Relaxed structures: Zr3V2S2Se8

In Zr3V2S2Se8, every Zr atom was replaced by Ti or Sn. Each began in the structure of Zr3V2S2Se8, and the atoms and the lattice relaxed within its symmetry.

Ti3V2S2Se8 (P3m1), held on the lattice of Zr3V2S2Se8, spin-polarized, relaxed in PBE+D3(BJ) (GPAW):
{"group": "P3m1", "cell": {"a": 3.576, "c": 29.109}, "sites": [["S", "1a", 0, 0, 0.1471], ["S", "1a", 0, 0, 0.9521], ["Se", "1a", 0, 0, 0.3463], ["Se", "1a", 0, 0, 0.5512], ["Se", "1a", 0, 0, 0.7544], ["Se", "1c", "2/3", "1/3", 0.047], ["Se", "1c", "2/3", "1/3", 0.2456], ["Se", "1c", "2/3", "1/3", 0.4512], ["Se", "1c", "2/3", "1/3", 0.656], ["Se", "1c", "2/3", "1/3", 0.8555], ["Ti", "1b", "1/3", "2/3", 0.1916], ["Ti", "1b", "1/3", "2/3", 0.3987], ["Ti", "1b", "1/3", "2/3", 0.6036], ["V", "1b", "1/3", "2/3", 0.805], ["V", "1b", "1/3", "2/3", 0.9946]]}
